Crystal record: Sc3Mn2IrSnGe2 (Amm2)

This crystal was built from Sc3Mn2IrGe3 (Amm2) by replacing 33.3% of the Ge by Sn in an ordered pattern.

How was it computed?
We optimised the atoms and lattice with plane-wave r2SCAN in VASP, keeping the symmetry. For comparison we relaxed it with PBEsol (GPAW) and the machine-learned potential PET-OMat-S.

Computing times, on virtual CPUs of a shared Intel Xeon server
Method | k-points | One run
r2SCAN (VASP) | 9×6×6 | not given
PBEsol (GPAW) | 9×6×6 | 5.5 min on 8 CPUs
TPSS (VASP) | 9×6×6 | not given
PET-OMat-S | n/a | under 1 s on 1 CPU
PBEsol+DMFT (w2dynamics) | 8×6×6 | not given
One run is the wall time to compute the 9-atom cell from scratch, at fixed geometry with those k-points, plus any analysis of its bands, orbitals and charges, which differs between methods. DMFT's k-points and times are for primitive cells, which can have fewer atoms, and one run covers its bands and all the iterations of its loop.

r2SCAN tends to overstate a metal's moments. The formation energy's elemental references include antiferromagnetic fcc Mn. The spins were started parallel, and another order may lie lower.

What does the calculation predict?
Method | Formation energy (eV/atom) | Spin moment per atom (μB) | Volume per atom (Å³) | Bulk modulus (GPa)
r2SCAN | −0.732 | 0.82 | 18.13 | n/a
PBEsol | −0.607 | 0.60 | 16.99 | n/a
PET-OMat-S | −0.593 | n/a | 17.75 | 91

It has no band gap in r2SCAN, and the states at the Fermi level are mainly Sc d and Mn d. Dynamical mean-field theory (PBEsol+DMFT in w2dynamics; U = 6 eV and J = 0.76 eV on Mn d) describes the paramagnet at 600 K. Such results depend on U and J. The paramagnet is a bad metal, in which d electrons of Mn scatter too strongly to form quasiparticles, so it has no mass enhancement. It has unscreened d moments of up to 3.3 μB.

What is known of its stability?
At 0 K, PET-OMat-S finds a vibration that is very soft or unstable. Its r2SCAN energy of mixing from Sc3Mn2IrGe3 and Sc3Mn2IrSn3 in the Amm2 structure is +20 meV/atom.

Where are the atoms?
The crystal is orthorhombic (Amm2). Its primitive cell in POSCAR format:
Sc3Mn2IrSnGe2
1.0
4.1606 0 0
0 5.9475 3.2977
0 -5.9475 3.2977
Sc Mn Sn Ge Ir
3 2 1 2 1
Direct
0 0.0327 0.0327
0 0.5677 0.1374
0 0.1374 0.5677
0.5 0.8123 0.5596
0.5 0.5596 0.8123
0 0.5788 0.5788
0.5 0.235 0.9045
0.5 0.9045 0.235
0.5 0.3209 0.3209